Relaxed structures: FeCoNi2

Films of FeCoNi2 with (110) faces were cut to different thicknesses. Each has the bulk's composition, and bare surfaces. Indices refer to the conventional cell of the ordered crystal (Pmmm). On the tetragonal axes of the simpler crystal in which Fe and Co aren't told apart, (110) is of the type {101}. The in-plane lattice was held at the bulk's, and all atoms relaxed.

The (110) surface of FeCoNi2 (Pmmm), 4.0 Å film, spin-polarized, relaxed in PBEsol (Quantum ESPRESSO):
8
Lattice="4.8291 0 0 0 4.2181 0 0 0 15.0095" pbc="T T F"
Ni 1.2 0.815 6.519
Ni 3.629 0.815 6.519
Fe 2.415 2.929 6.502
Co 0 2.9 6.558
Co 0 1.491 8.452
Fe 2.415 1.462 8.508
Ni 1.2 3.576 8.491
Ni 3.629 3.576 8.491

The (110) surface of FeCoNi2 (Pmmm), 6.0 Å film, spin-polarized, relaxed in PBEsol (Quantum ESPRESSO):
12
Lattice="4.8291 0 0 0 4.2181 0 0 0 17.019" pbc="T T F"
Ni 1.191 0.837 6.514
Ni 3.638 0.837 6.514
Co 0 2.923 6.529
Fe 2.415 2.95 6.457
Co 0 1.521 8.51
Fe 2.415 1.521 8.51
Ni 1.2 3.63 8.51
Ni 3.629 3.63 8.51
Co 0 0.12 10.49
Ni 1.191 2.205 10.505
Ni 3.638 2.205 10.505
Fe 2.415 0.093 10.562

The (110) surface of FeCoNi2 (Pmmm), 8.0 Å film, spin-polarized, relaxed in PBEsol (Quantum ESPRESSO):
16
Lattice="4.8291 0 0 0 4.2181 0 0 0 19.0285" pbc="T T F"
Fe 2.415 2.964 6.449
Ni 1.192 0.843 6.497
Ni 3.637 0.843 6.497
Co 0 2.924 6.524
Co 0 1.54 8.465
Fe 2.415 1.532 8.474
Ni 1.196 3.643 8.511
Ni 3.633 3.643 8.511
Ni 1.196 2.269 10.518
Ni 3.633 2.269 10.518
Co 0 0.154 10.563
Fe 2.415 0.162 10.555
Ni 1.192 0.851 12.531
Ni 3.637 0.851 12.531
Co 0 2.989 12.504
Fe 2.415 2.948 12.58
